Relaxed structures: Zn2SnSiAs4

In Zn2SnSiAs4, every As atom was replaced by Sb or Bi. Each began in the structure of Zn2SnSiAs4, and the atoms and the lattice relaxed within its symmetry.

Zn2SnSiAs4 (I-4), relaxed in r2SCAN (VASP):
{"group": "I-4", "cell": {"a": 5.732, "c": 11.357}, "sites": [["As", "8g", 0.2297, 0.2454, 0.1328], ["Si", "2c", 0, 0.5, 0.25], ["Sn", "2b", 0, 0, 0.5], ["Zn", "2a", 0, 0, 0], ["Zn", "2d", 0, 0.5, 0.75]]}

Zn2SnSiAs4 (I-4), relaxed in PBEsol (VASP):
{"group": "I-4", "cell": {"a": 5.717, "c": 11.344}, "sites": [["As", "8g", 0.23, 0.2428, 0.1328], ["Si", "2c", 0, 0.5, 0.25], ["Sn", "2b", 0, 0, 0.5], ["Zn", "2a", 0, 0, 0], ["Zn", "2d", 0, 0.5, 0.75]]}

Zn2SnSiAs4 (I-4), relaxed in optPBE-vdW (VASP):
{"group": "I-4", "cell": {"a": 5.835, "c": 11.567}, "sites": [["As", "8g", 0.2294, 0.2451, 0.1329], ["Si", "2c", 0, 0.5, 0.25], ["Sn", "2b", 0, 0, 0.5], ["Zn", "2a", 0, 0, 0], ["Zn", "2d", 0, 0.5, 0.75]]}

Zn2SnSiAs4 (I-4), relaxed in SCAN0 (VASP):
{"group": "I-4", "cell": {"a": 5.697, "c": 11.279}, "sites": [["As", "8g", 0.23, 0.2474, 0.1326], ["Si", "2c", 0, 0.5, 0.25], ["Sn", "2b", 0, 0, 0.5], ["Zn", "2a", 0, 0, 0], ["Zn", "2d", 0, 0.5, 0.75]]}

Zn2SnSiAs4 (I-4), relaxed in WC (SIESTA):
{"group": "I-4", "cell": {"a": 5.748, "c": 11.407}, "sites": [["As", "8g", 0.2296, 0.2433, 0.133], ["Si", "2c", 0, 0.5, 0.25], ["Sn", "2b", 0, 0, 0.5], ["Zn", "2a", 0, 0, 0], ["Zn", "2d", 0, 0.5, 0.75]]}

Zn2SnSiSb4 (I-4), relaxed in PBEsol (VASP):
{"group": "I-4", "cell": {"a": 6.156, "c": 12.274}, "sites": [["Sb", "8g", 0.233, 0.2377, 0.1314], ["Si", "2c", 0, 0.5, 0.25], ["Sn", "2b", 0, 0, 0.5], ["Zn", "2a", 0, 0, 0], ["Zn", "2d", 0, 0.5, 0.75]]}

Zn2SnSiSb4 (I-4), relaxed in optPBE-vdW (VASP):
{"group": "I-4", "cell": {"a": 6.288, "c": 12.529}, "sites": [["Sb", "8g", 0.2325, 0.24, 0.1315], ["Si", "2c", 0, 0.5, 0.25], ["Sn", "2b", 0, 0, 0.5], ["Zn", "2a", 0, 0, 0], ["Zn", "2d", 0, 0.5, 0.75]]}

Zn2SnSiSb4 (I-4), relaxed in SCAN0 (VASP):
{"group": "I-4", "cell": {"a": 6.142, "c": 12.204}, "sites": [["Sb", "8g", 0.233, 0.2412, 0.1313], ["Si", "2c", 0, 0.5, 0.25], ["Sn", "2b", 0, 0, 0.5], ["Zn", "2a", 0, 0, 0], ["Zn", "2d", 0, 0.5, 0.75]]}

Zn2SnSiSb4 (I-4), relaxed in WC (SIESTA):
{"group": "I-4", "cell": {"a": 6.194, "c": 12.354}, "sites": [["Sb", "8g", 0.2329, 0.239, 0.1317], ["Si", "2c", 0, 0.5, 0.25], ["Sn", "2b", 0, 0, 0.5], ["Zn", "2a", 0, 0, 0], ["Zn", "2d", 0, 0.5, 0.75]]}

Zn2SnSiBi4 (I-4), relaxed in PBEsol (VASP):
{"group": "I-4", "cell": {"a": 6.358, "c": 12.717}, "sites": [["Bi", "8g", 0.2333, 0.2366, 0.1314], ["Si", "2c", 0, 0.5, 0.25], ["Sn", "2b", 0, 0, 0.5], ["Zn", "2a", 0, 0, 0], ["Zn", "2d", 0, 0.5, 0.75]]}

Zn2SnSiBi4 (I-4), relaxed in optPBE-vdW (VASP):
{"group": "I-4", "cell": {"a": 6.503, "c": 12.993}, "sites": [["Bi", "8g", 0.233, 0.2389, 0.1314], ["Si", "2c", 0, 0.5, 0.25], ["Sn", "2b", 0, 0, 0.5], ["Zn", "2a", 0, 0, 0], ["Zn", "2d", 0, 0.5, 0.75]]}

Zn2SnSiBi4 (I-4), relaxed in WC (SIESTA):
{"group": "I-4", "cell": {"a": 6.398, "c": 12.819}, "sites": [["Bi", "8g", 0.2335, 0.2372, 0.1314], ["Si", "2c", 0, 0.5, 0.25], ["Sn", "2b", 0, 0, 0.5], ["Zn", "2a", 0, 0, 0], ["Zn", "2d", 0, 0.5, 0.75]]}
